Relaxed structures: Ti3O5

In Ti3O5, one O atom in 20 (site 1 of 3) was replaced by F or Se. All runs used one cell of 32 atoms, in which the atoms and the lattice relaxed.

Ti3O5 (C2/c), relaxed in r2SCAN+rVV10:
{"group": "C2/c", "cell": {"a": 10.055, "b": 5.02, "c": 7.181, "beta": 112.15}, "sites": [["O", "4e", 0, 0.1858, 0.75], ["O", "8f", 0.082, 0.3432, 0.4409], ["O", "8f", 0.1896, 0.1654, 0.1523], ["Ti", "4a", 0, 0, 0], ["Ti", "8f", 0.1278, 0.4846, 0.7181]]}

F substituting for O (site 1 of 3) in Ti3O5 (C2/c), 1 in 20, relaxed in r2SCAN:
32
Lattice="5.035 -2.5449 -0.0241 2.3255 2.5528 6.6699 -2.7062 -5.0744 6.6776" pbc="T T T"
O 1.51 -0.81 1.004
F 4.365 -1.671 1.646
O 2.207 -3.328 2.309
O -0.299 -1.703 2.941
Ti 3.657 -2.671 3.458
O 2.747 -0.811 3.661
O 5.185 -1.728 4.335
O 0.12 -4.281 4.395
Ti -0.703 -2.478 4.775
Ti 4.387 0 4.756
O 2.934 -3.536 5.053
Ti 1.586 -5.074 5.226
Ti 1.636 -0.017 5.224
O 0.801 -1.733 5.628
O 3.257 -5.899 6.332
O 3.305 -0.794 6.266
Ti 2.296 -2.522 6.686
O 1.359 0.835 7.024
O 1.314 -4.3 7.062
O 3.866 -3.264 7.679
Ti 3.046 -4.899 8.082
Ti 3.013 0.001 8.126
O 1.642 -1.595 8.334
Ti 5.397 -2.494 8.547
Ti 0.229 -4.972 8.583
O -0.579 -3.334 8.945
O 1.978 -4.276 9.593
Ti 0.974 -2.529 9.997
O 5.03 -3.297 10.378
O 0.31 -3.544 11.622
O 3.158 -4.279 12.322
Ti -0.292 -2.603 13.202

F substituting for O (site 1 of 3) in Ti3O5 (C2/c), 1 in 20, relaxed in PBEsol (doubtful: this method may have relaxed the cell to another structure than the given one):
32
Lattice="5.0331 -2.5616 -0.0309 2.2793 2.4981 6.6483 -2.6672 -5.0146 6.6798" pbc="T T T"
O 1.54 -0.792 0.95
F 4.368 -1.656 1.66
O 2.216 -3.298 2.271
O -0.204 -1.647 2.895
Ti 3.649 -2.708 3.42
O 2.701 -0.844 3.656
O 5.178 -1.719 4.326
O 0.161 -4.268 4.403
Ti -0.777 -2.503 4.65
Ti 4.375 -0.043 4.725
O 2.981 -3.509 5.056
Ti 1.558 -0.126 5.183
Ti 1.625 -5.037 5.263
O 0.784 -1.792 5.639
O 3.273 -0.816 6.203
O 3.278 -5.87 6.367
Ti 2.294 -2.509 6.645
O 1.358 0.79 6.958
O 1.37 -4.281 7.11
O 3.845 -3.232 7.656
Ti 3.108 -4.858 8.098
Ti 3.005 -0.049 8.06
O 1.639 -1.595 8.282
Ti 0.24 -4.954 8.602
Ti 5.429 -2.574 8.656
O -0.573 -3.341 8.943
O 1.963 -4.257 9.6
Ti 0.972 -2.418 9.962
O 4.846 -3.406 10.418
O 0.288 -3.519 11.614
O 3.13 -4.297 12.362
Ti -0.286 -2.597 13.154

F substituting for O (site 1 of 3) in Ti3O5 (C2/c), 1 in 20, relaxed in r2SCAN+rVV10:
32
Lattice="5.0155 -2.5418 -0.0209 2.3193 2.5471 6.6604 -2.689 -5.0631 6.6646" pbc="T T T"
O 1.512 -0.813 0.994
F 4.353 -1.67 1.647
O 2.201 -3.324 2.309
O -0.288 -1.698 2.934
Ti 3.648 -2.665 3.454
O 2.731 -0.814 3.659
O 5.174 -1.719 4.32
O 0.124 -4.268 4.382
Ti 4.375 0.003 4.749
Ti -0.697 -2.471 4.765
O 2.922 -3.525 5.044
Ti 1.582 -5.063 5.219
Ti 1.631 -0.014 5.217
O 0.795 -1.725 5.631
O 3.257 -5.888 6.324
O 3.3 -0.796 6.256
Ti 2.29 -2.519 6.675
O 1.351 0.835 7.014
O 1.313 -4.29 7.052
O 3.859 -3.253 7.657
Ti 3.047 -4.892 8.07
Ti 3.008 -0.003 8.109
O 1.642 -1.595 8.322
Ti 5.383 -2.499 8.54
Ti 0.237 -4.97 8.572
O -0.575 -3.336 8.936
O 1.984 -4.265 9.58
Ti 0.973 -2.523 9.979
O 5.005 -3.295 10.368
O 0.317 -3.535 11.603
O 3.149 -4.268 12.317
Ti -0.282 -2.597 13.182

Se substituting for O (site 1 of 3) in Ti3O5 (C2/c), 1 in 20, relaxed in r2SCAN:
32
Lattice="5.0158 -2.554 -0.0881 2.2662 2.6293 6.7743 -2.8224 -5.1772 6.8281" pbc="T T T"
O 1.62 -0.915 0.894
Se 4.481 -1.794 1.759
O 2.068 -3.422 2.422
O -0.442 -1.831 3.119
Ti 3.273 -2.547 3.634
O 2.562 -0.751 3.763
O 0.042 -4.364 4.494
O 4.962 -1.747 4.56
Ti 4.329 0.07 4.772
Ti -0.721 -2.614 4.867
O 2.88 -3.64 5.162
Ti 1.559 -5.191 5.29
Ti 1.508 0.009 5.345
O 0.742 -1.733 5.69
O 3.171 -5.942 6.357
O 3.191 -0.728 6.371
Ti 2.224 -2.568 6.81
O 1.154 -4.245 7.121
O 1.311 0.875 7.137
O 3.791 -3.204 7.779
Ti 2.9 -4.912 8.149
Ti 2.91 0.046 8.176
O 1.583 -1.55 8.475
Ti 0.113 -5.026 8.587
Ti 5.309 -2.508 8.678
O -0.56 -3.249 9.062
O 1.799 -4.282 9.747
Ti 0.847 -2.514 10.115
O 4.884 -3.335 10.508
O 0.141 -3.64 11.757
O 3.039 -4.341 12.354
Ti -0.37 -2.663 13.346

Se substituting for O (site 1 of 3) in Ti3O5 (C2/c), 1 in 20, relaxed in PBEsol:
32
Lattice="5.0149 -2.5317 -0.0881 2.2662 2.6088 6.7321 -2.8253 -5.1371 6.7866" pbc="T T T"
O 1.631 -0.918 0.919
Se 4.47 -1.773 1.729
O 2.055 -3.397 2.4
O -0.449 -1.791 3.082
Ti 3.291 -2.547 3.612
O 2.581 -0.743 3.719
O 0.039 -4.334 4.472
O 4.971 -1.749 4.515
Ti 4.334 0.05 4.73
Ti -0.742 -2.59 4.825
O 2.871 -3.623 5.141
Ti 1.539 -5.163 5.297
Ti 1.525 -0.004 5.324
O 0.732 -1.728 5.638
O 3.189 -5.899 6.323
O 3.212 -0.727 6.317
Ti 2.205 -2.513 6.762
O 1.158 -4.225 7.084
O 1.308 0.86 7.094
O 3.768 -3.155 7.733
Ti 2.904 -4.867 8.087
Ti 2.914 0.056 8.109
O 1.558 -1.527 8.423
Ti 0.092 -4.966 8.579
Ti 5.288 -2.484 8.636
O -0.583 -3.203 9.009
O 1.794 -4.242 9.681
Ti 0.858 -2.495 10.063
O 4.879 -3.295 10.447
O 0.142 -3.612 11.672
O 3.04 -4.327 12.278
Ti -0.338 -2.634 13.262

Se substituting for O (site 1 of 3) in Ti3O5 (C2/c), 1 in 20, relaxed in r2SCAN+rVV10:
32
Lattice="4.9963 -2.549 -0.0841 2.263 2.6253 6.7604 -2.8069 -5.168 6.8098" pbc="T T T"
O 1.619 -0.919 0.885
Se 4.469 -1.793 1.758
O 2.056 -3.423 2.422
O -0.43 -1.823 3.11
Ti 3.266 -2.545 3.628
O 2.548 -0.746 3.749
O 0.047 -4.355 4.479
O 4.945 -1.744 4.549
Ti 4.317 0.07 4.763
Ti -0.714 -2.607 4.857
O 2.873 -3.637 5.155
Ti 1.553 -5.178 5.287
Ti 1.51 0.016 5.333
O 0.741 -1.727 5.681
O 3.17 -5.934 6.344
O 3.186 -0.725 6.357
Ti 2.217 -2.561 6.792
O 1.15 -4.237 7.106
O 1.304 0.88 7.124
O 3.788 -3.2 7.751
Ti 2.898 -4.902 8.132
Ti 2.904 0.047 8.164
O 1.583 -1.549 8.457
Ti 0.113 -5.024 8.581
Ti 5.293 -2.5 8.66
O -0.554 -3.242 9.043
O 1.809 -4.271 9.725
Ti 0.852 -2.51 10.095
O 4.87 -3.326 10.486
O 0.146 -3.631 11.72
O 3.036 -4.33 12.334
Ti -0.358 -2.663 13.315
